Relaxed structures: Cs2NaWF6

In Cs2NaWF6, one Cs atom in 6 was replaced by Rb or Ba. All runs used one cell of 30 atoms, in which the atoms and the lattice relaxed.

Rb substituting for Cs in Cs2NaWF6 (Fm-3m), 1 in 6, relaxed in r2SCAN:
{"group": "I-4m2", "cell": {"a": 6.216, "c": 26.216}, "sites": [["Cs", "2d", 0, 0.5, 0.75], ["Cs", "4f", 0, 0.5, 0.0834], ["Cs", "4f", 0, 0.5, 0.5862], ["F", "4e", 0, 0, 0.0902], ["F", "4e", 0, 0, 0.2456], ["F", "4e", 0, 0, 0.4208], ["F", "8g", 0.235, 0.235, 0.5], ["F", "16j", 0.2231, 0.2481, 0.1692], ["Na", "2a", 0, 0, 0], ["Na", "4e", 0, 0, 0.3327], ["Rb", "2c", 0, 0.5, 0.25], ["W", "2b", 0, 0, 0.5], ["W", "4e", 0, 0, 0.1682]]}

Rb substituting for Cs in Cs2NaWF6 (Fm-3m), 1 in 6, relaxed in PBEsol:
{"group": "I-4m2", "cell": {"a": 6.19, "c": 26.213}, "sites": [["Cs", "2d", 0, 0.5, 0.75], ["Cs", "4f", 0, 0.5, 0.0834], ["Cs", "4f", 0, 0.5, 0.5848], ["F", "4e", 0, 0, 0.0893], ["F", "4e", 0, 0, 0.2457], ["F", "4e", 0, 0, 0.4214], ["F", "8g", 0.235, 0.235, 0.5], ["F", "16j", 0.226, 0.2438, 0.1687], ["Na", "2a", 0, 0, 0], ["Na", "4e", 0, 0, 0.3328], ["Rb", "2c", 0, 0.5, 0.25], ["W", "2b", 0, 0, 0.5], ["W", "4e", 0, 0, 0.1678]]}

Ba substituting for Cs in Cs2NaWF6 (Fm-3m), 1 in 6, relaxed in r2SCAN:
{"group": "I-4m2", "cell": {"a": 6.254, "c": 25.922}, "sites": [["Ba", "2c", 0, 0.5, 0.25], ["Cs", "2d", 0, 0.5, 0.75], ["Cs", "4f", 0, 0.5, 0.0832], ["Cs", "4f", 0, 0.5, 0.5875], ["F", "4e", 0, 0, 0.0917], ["F", "4e", 0, 0, 0.2476], ["F", "4e", 0, 0, 0.4197], ["F", "8g", 0.2351, 0.2351, 0.5], ["F", "16j", 0.2077, 0.2709, 0.1747], ["Na", "2a", 0, 0, 0], ["Na", "4e", 0, 0, 0.3338], ["W", "2b", 0, 0, 0.5], ["W", "4e", 0, 0, 0.1699]]}

Ba substituting for Cs in Cs2NaWF6 (Fm-3m), 1 in 6, relaxed in PBEsol:
{"group": "I-4m2", "cell": {"a": 6.212, "c": 25.914}, "sites": [["Ba", "2c", 0, 0.5, 0.25], ["Cs", "2d", 0, 0.5, 0.75], ["Cs", "4f", 0, 0.5, 0.0828], ["Cs", "4f", 0, 0.5, 0.5873], ["F", "4e", 0, 0, 0.0914], ["F", "4e", 0, 0, 0.2483], ["F", "4e", 0, 0, 0.4202], ["F", "8g", 0.235, 0.235, 0.5], ["F", "16j", 0.2054, 0.2699, 0.1746], ["Na", "2a", 0, 0, 0], ["Na", "4e", 0, 0, 0.3341], ["W", "2b", 0, 0, 0.5], ["W", "4e", 0, 0, 0.1701]]}
